Monoclinic AuSn4Sb from first principles

The starting structure is a calculated one from the Alexandria database (agm005819858).

PBEsol: plane-wave DFT (our DFT code), gave the structure
HSE06: hybrid DFT (our DFT code), at the PBEsol geometry
PET-OMAD-S: machine-learned potential, relaxed for itself

Computing times, on virtual CPUs of a shared AMD EPYC server
Method | k-points | One run
PBEsol (our DFT code) | 5×5×5 | 88 s on 1 CPU
r2SCAN (VASP) | 5×5×5 | not given
MS-PBEl (VASP) | 5×5×5 | not given
HSE06 (our DFT code) | 5×5×5 | 76 s on 8 CPUs
PET-OMAD-S | n/a | under 1 s on 1 CPU
One run is the wall time to compute the 12-atom cell from scratch, at fixed geometry with those k-points, plus any analysis of its bands, orbitals and charges, which differs between methods.

The relaxed crystal lies within 0.1 Å of the higher symmetry Cmcm. In a test of crystals so near a higher symmetry, about one in twenty had stopped over 1 meV per atom short of its minimum. PBEsol: This metal's phonons change too much with the k-mesh or smearing to give. HSE06 tends to make a metal's bands too wide and its moments too large, so a GGA is often nearer to measurement. The density of states is a broadened average over interpolated bands, and can be 20% or more from the value at the Fermi level itself.

{"space_group": "C2/c (No. 15)", "abc_angstrom": [6.015, 17.372, 5.876], "angles": [90, 90.03, 90], "sites": [["Sn", "4e", 0, 0.693, 0.25], ["Sn", "4e", 0, 0.3282, 0.25], ["Sn", "8f", 0.2454, 0.4888, 0.2445], ["Sb", "4e", 0, 0.1502, 0.25], ["Au", "4e", 0, 0.1493, 0.75]]}

Property | PBEsol | HSE06 | PET-OMAD-S
Formation energy (eV/atom) | −0.042 | n/a | −0.033
Volume per atom (Å³) | 25.58 | n/a | 25.74
Bulk modulus (GPa) | 60 | n/a | n/a
Density of states within 0.4 eV of E_F (states/eV per atom) | 0.49 | 0.42 | n/a

It has no band gap in PBEsol. It has none in HSE06 either.

At 0 K, PBEsol finds no imaginary vibration at the zone centre, though PET-OMAD-S finds a vibration that is very soft or unstable.